Relaxed structures: Pd

In pure Pd, a fraction x of the Pd atoms was replaced by Au. Every composition used one cell of 8 atoms, and the atoms and the lattice relaxed.

Pd (Cmcm), relaxed in BEEF-vdW (VASP):
{"group": "Cmcm", "cell": {"a": 2.814, "b": 4.856, "c": 9.249}, "sites": [["Pd", "4a", 0, 0, 0], ["Pd", "4c", 0, 0.335, 0.25]]}

Pd7Au (C2/m), relaxed in r2SCAN (our DFT code):
{"group": "C2/m", "cell": {"a": 18.929, "b": 2.771, "c": 4.814, "beta": 104.5}, "sites": [["Au", "2a", 0, 0, 0], ["Pd", "2d", 0, 0.5, 0.5], ["Pd", "4i", 0.1262, 0, 0.7935], ["Pd", "4i", 0.1268, 0.5, 0.2982], ["Pd", "4i", 0.2497, 0, 0.249]]}

PdAu (Cm), relaxed in PBEsol (our DFT code):
{"group": "Cm", "cell": {"a": 19.127, "b": 2.807, "c": 4.844, "beta": 104.29}, "sites": [["Au", "2a", 0.1254, 0, 0.4677], ["Au", "2a", 0.2491, 0, 0.2425], ["Au", "2a", 0.376, 0.5, 0.5385], ["Au", "2a", 0.4999, 0.5, 0.003], ["Pd", "2a", 0.0002, 0.5, 0.5015], ["Pd", "2a", 0.1246, 0.5, 0.9627], ["Pd", "2a", 0.2508, 0.5, 0.7478], ["Pd", "2a", 0.3739, 0, 0.0362]]}

PdAu (Cm), relaxed in BEEF-vdW (VASP):
{"group": "Cm", "cell": {"a": 19.61, "b": 2.909, "c": 4.958, "beta": 103.81}, "sites": [["Au", "2a", 0.1255, 0, 0.4767], ["Au", "2a", 0.2491, 0, 0.2405], ["Au", "2a", 0.3762, 0.5, 0.5302], ["Au", "2a", 0.4997, 0.5, 0.0042], ["Pd", "2a", 0.0004, 0.5, 0.503], ["Pd", "2a", 0.1247, 0.5, 0.972], ["Pd", "2a", 0.2508, 0.5, 0.7455], ["Pd", "2a", 0.3736, 0, 0.0279]]}

PdAu (Cm), relaxed in r2SCAN (our DFT code):
{"group": "Cm", "cell": {"a": 19.285, "b": 2.841, "c": 4.875, "beta": 103.88}, "sites": [["Au", "2a", 0.1254, 0, 0.4739], ["Au", "2a", 0.2491, 0, 0.2405], ["Au", "2a", 0.3762, 0.5, 0.5332], ["Au", "2a", 0.4998, 0.5, 0.0041], ["Pd", "2a", 0.0004, 0.5, 0.5028], ["Pd", "2a", 0.1247, 0.5, 0.9693], ["Pd", "2a", 0.2508, 0.5, 0.7455], ["Pd", "2a", 0.3736, 0, 0.0307]]}

PdAu3 (Imm2), relaxed in PBEsol (our DFT code):
{"group": "Imm2", "cell": {"a": 2.846, "b": 18.759, "c": 4.901}, "sites": [["Au", "2a", 0, 0, 0.3327], ["Au", "2b", 0, 0.5, 0.3377], ["Au", "4d", 0, 0.2515, 0.6634], ["Au", "4d", 0, 0.3749, 0.0018], ["Pd", "4d", 0, 0.1247, 0.9996]]}

PdAu3 (Imm2), relaxed in r2SCAN (our DFT code):
{"group": "Imm2", "cell": {"a": 2.881, "b": 18.944, "c": 4.937}, "sites": [["Au", "2a", 0, 0, 0.3388], ["Au", "2b", 0, 0.5, 0.3336], ["Au", "4d", 0, 0.1251, 0.002], ["Au", "4d", 0, 0.2484, 0.662], ["Pd", "4d", 0, 0.3753, 0.9997]]}

Au (Cmcm), relaxed in PBEsol (our DFT code):
{"group": "Cmcm", "cell": {"a": 2.867, "b": 4.988, "c": 9.522}, "sites": [["Au", "4a", 0, 0, 0], ["Au", "4c", 0, 0.3332, 0.25]]}
